Crystal record: Ca2MgPtPd (Imm2)

The starting structure is that of Ca2MgPt2 (Immm), with half of the Pt replaced by Pd in one ordered arrangement.

The geometry is from PBE (VASP, 450 eV cutoff) under symmetry constraints. Values from the machine-learned potential SevenNet-l3i5 follow a separate relaxation.

Computing times, on virtual CPUs of a shared server
Method | k-points | One run
PBE (VASP) | 11×11×11 | 3.7 min on 2 CPUs
SevenNet-l3i5 | n/a | under 1 s on 1 CPU
One run is the wall time to compute the 5-atom cell from scratch, at fixed geometry with those k-points, plus any analysis of its bands, orbitals and charges, which differs between methods.

The density of states is a broadened average over interpolated bands, and can be 20% or more from the value at the Fermi level itself.

The crystal is orthorhombic, Imm2 (No. 44), with a = 4.342 Å, b = 8.872 Å, c = 5.908 Å. Its sites are Mg 2a (0, 0, 0.996); Ca 4d (0, 0.200, 0.502); Pd 2b (1/2, 0, 0.266); Pt 2b (0, 1/2, 0.234).

At 0 K, SevenNet-l3i5 finds no imaginary vibration in a supercell of 40 atoms.

Formation energy (eV/atom): PBE gives −0.772, SevenNet-l3i5 gives −0.781
Volume per atom (Å³): PBE gives 22.76, SevenNet-l3i5 gives 22.77
Bulk modulus (GPa): SevenNet-l3i5 gives 65
Density of states at E_F (states/eV per atom): PBE gives 0.43

It has no band gap in PBE.